Relaxed structures: PdAu7

In PdAu7, one Pd atom in 4 was replaced by Ni, Cd or Pt. All runs used one cell of 32 atoms, in which the atoms and the lattice relaxed.

PdAu7 (Fm-3m), relaxed in optPBE-vdW (VASP):
{"group": "Fm-3m", "cell": {"a": 8.297}, "sites": [["Au", "4b", 0, 0, 0.5], ["Au", "24d", 0, 0.25, 0.25], ["Pd", "4a", 0, 0, 0]]}

PdAu7 (Fm-3m), relaxed in HSEsol (our DFT code):
{"group": "Fm-3m", "cell": {"a": 8.098}, "sites": [["Au", "4b", 0, 0, 0.5], ["Au", "24d", 0, 0.25, 0.25], ["Pd", "4a", 0, 0, 0]]}

Ni substituting for Pd in PdAu7 (Fm-3m), 1 in 4, relaxed in r2SCAN (our DFT code):
{"group": "Pm-3m", "cell": {"a": 8.169}, "sites": [["Au", "1b", 0.5, 0.5, 0.5], ["Au", "3d", 0, 0, 0.5], ["Au", "12i", 0, 0.247, 0.247], ["Au", "12j", 0.2496, 0.2496, 0.5], ["Ni", "1a", 0, 0, 0], ["Pd", "3c", 0, 0.5, 0.5]]}

Ni substituting for Pd in PdAu7 (Fm-3m), 1 in 4, relaxed in PBEsol (our DFT code):
{"group": "Pm-3m", "cell": {"a": 8.091}, "sites": [["Au", "1b", 0.5, 0.5, 0.5], ["Au", "3d", 0, 0, 0.5], ["Au", "12i", 0, 0.2472, 0.2472], ["Au", "12j", 0.2496, 0.2496, 0.5], ["Ni", "1a", 0, 0, 0], ["Pd", "3c", 0, 0.5, 0.5]]}

Ni substituting for Pd in PdAu7 (Fm-3m), 1 in 4, relaxed in optPBE-vdW (VASP):
{"group": "Pm-3m", "cell": {"a": 8.28}, "sites": [["Au", "1b", 0.5, 0.5, 0.5], ["Au", "3d", 0, 0, 0.5], ["Au", "12i", 0, 0.2471, 0.2471], ["Au", "12j", 0.2496, 0.2496, 0.5], ["Ni", "1a", 0, 0, 0], ["Pd", "3c", 0, 0.5, 0.5]]}

Ni substituting for Pd in PdAu7 (Fm-3m), 1 in 4, relaxed in HSE06 (our DFT code):
{"group": "Pm-3m", "cell": {"a": 8.173}, "sites": [["Au", "1b", 0.5, 0.5, 0.5], ["Au", "3d", 0, 0, 0.5], ["Au", "12i", 0, 0.2472, 0.2472], ["Au", "12j", 0.2496, 0.2496, 0.5], ["Ni", "1a", 0, 0, 0], ["Pd", "3c", 0, 0.5, 0.5]]}

Ni substituting for Pd in PdAu7 (Fm-3m), 1 in 4, relaxed in HSEsol (our DFT code):
{"group": "Pm-3m", "cell": {"a": 8.081}, "sites": [["Au", "1b", 0.5, 0.5, 0.5], ["Au", "3d", 0, 0, 0.5], ["Au", "12i", 0, 0.2472, 0.2472], ["Au", "12j", 0.2496, 0.2496, 0.5], ["Ni", "1a", 0, 0, 0], ["Pd", "3c", 0, 0.5, 0.5]]}

Cd substituting for Pd in PdAu7 (Fm-3m), 1 in 4, relaxed in r2SCAN (our DFT code):
{"group": "Pm-3m", "cell": {"a": 8.215}, "sites": [["Au", "1b", 0.5, 0.5, 0.5], ["Au", "3d", 0, 0, 0.5], ["Au", "12i", 0, 0.2523, 0.2523], ["Au", "12j", 0.2507, 0.2507, 0.5], ["Cd", "1a", 0, 0, 0], ["Pd", "3c", 0, 0.5, 0.5]]}

Cd substituting for Pd in PdAu7 (Fm-3m), 1 in 4, relaxed in PBEsol (our DFT code):
{"group": "Pm-3m", "cell": {"a": 8.134}, "sites": [["Au", "1b", 0.5, 0.5, 0.5], ["Au", "3d", 0, 0, 0.5], ["Au", "12i", 0, 0.2523, 0.2523], ["Au", "12j", 0.2506, 0.2506, 0.5], ["Cd", "1a", 0, 0, 0], ["Pd", "3c", 0, 0.5, 0.5]]}

Cd substituting for Pd in PdAu7 (Fm-3m), 1 in 4, relaxed in optPBE-vdW (VASP):
{"group": "Pm-3m", "cell": {"a": 8.327}, "sites": [["Au", "1b", 0.5, 0.5, 0.5], ["Au", "3d", 0, 0, 0.5], ["Au", "12i", 0, 0.2526, 0.2526], ["Au", "12j", 0.2507, 0.2507, 0.5], ["Cd", "1a", 0, 0, 0], ["Pd", "3c", 0, 0.5, 0.5]]}

Cd substituting for Pd in PdAu7 (Fm-3m), 1 in 4, relaxed in HSE06 (our DFT code):
{"group": "Pm-3m", "cell": {"a": 8.222}, "sites": [["Au", "1b", 0.5, 0.5, 0.5], ["Au", "3d", 0, 0, 0.5], ["Au", "12i", 0, 0.2524, 0.2524], ["Au", "12j", 0.2507, 0.2507, 0.5], ["Cd", "1a", 0, 0, 0], ["Pd", "3c", 0, 0.5, 0.5]]}

Cd substituting for Pd in PdAu7 (Fm-3m), 1 in 4, relaxed in HSEsol (our DFT code):
{"group": "Pm-3m", "cell": {"a": 8.128}, "sites": [["Au", "1b", 0.5, 0.5, 0.5], ["Au", "3d", 0, 0, 0.5], ["Au", "12i", 0, 0.2523, 0.2523], ["Au", "12j", 0.2507, 0.2507, 0.5], ["Cd", "1a", 0, 0, 0], ["Pd", "3c", 0, 0.5, 0.5]]}

Pt substituting for Pd in PdAu7 (Fm-3m), 1 in 4, relaxed in r2SCAN (our DFT code):
{"group": "Pm-3m", "cell": {"a": 8.188}, "sites": [["Au", "1b", 0.5, 0.5, 0.5], ["Au", "3d", 0, 0, 0.5], ["Au", "12i", 0, 0.2502, 0.2502], ["Au", "12j", 0.25, 0.25, 0.5], ["Pd", "3c", 0, 0.5, 0.5], ["Pt", "1a", 0, 0, 0]]}

Pt substituting for Pd in PdAu7 (Fm-3m), 1 in 4, relaxed in PBEsol (our DFT code):
{"group": "Pm-3m", "cell": {"a": 8.11}, "sites": [["Au", "1b", 0.5, 0.5, 0.5], ["Au", "3d", 0, 0, 0.5], ["Au", "12i", 0, 0.2503, 0.2503], ["Au", "12j", 0.25, 0.25, 0.5], ["Pd", "3c", 0, 0.5, 0.5], ["Pt", "1a", 0, 0, 0]]}

Pt substituting for Pd in PdAu7 (Fm-3m), 1 in 4, relaxed in optPBE-vdW (VASP):
{"group": "Pm-3m", "cell": {"a": 8.299}, "sites": [["Au", "1b", 0.5, 0.5, 0.5], ["Au", "3d", 0, 0, 0.5], ["Au", "12i", 0, 0.2502, 0.2502], ["Au", "12j", 0.25, 0.25, 0.5], ["Pd", "3c", 0, 0.5, 0.5], ["Pt", "1a", 0, 0, 0]]}

Pt substituting for Pd in PdAu7 (Fm-3m), 1 in 4, relaxed in HSE06 (our DFT code):
{"group": "Pm-3m", "cell": {"a": 8.191}, "sites": [["Au", "1b", 0.5, 0.5, 0.5], ["Au", "3d", 0, 0, 0.5], ["Au", "12i", 0, 0.25, 0.25], ["Au", "12j", 0.25, 0.25, 0.5], ["Pd", "3c", 0, 0.5, 0.5], ["Pt", "1a", 0, 0, 0]]}

Pt substituting for Pd in PdAu7 (Fm-3m), 1 in 4, relaxed in HSEsol (our DFT code):
{"group": "Pm-3m", "cell": {"a": 8.1}, "sites": [["Au", "1b", 0.5, 0.5, 0.5], ["Au", "3d", 0, 0, 0.5], ["Au", "12i", 0, 0.2502, 0.2502], ["Au", "12j", 0.25, 0.25, 0.5], ["Pd", "3c", 0, 0.5, 0.5], ["Pt", "1a", 0, 0, 0]]}
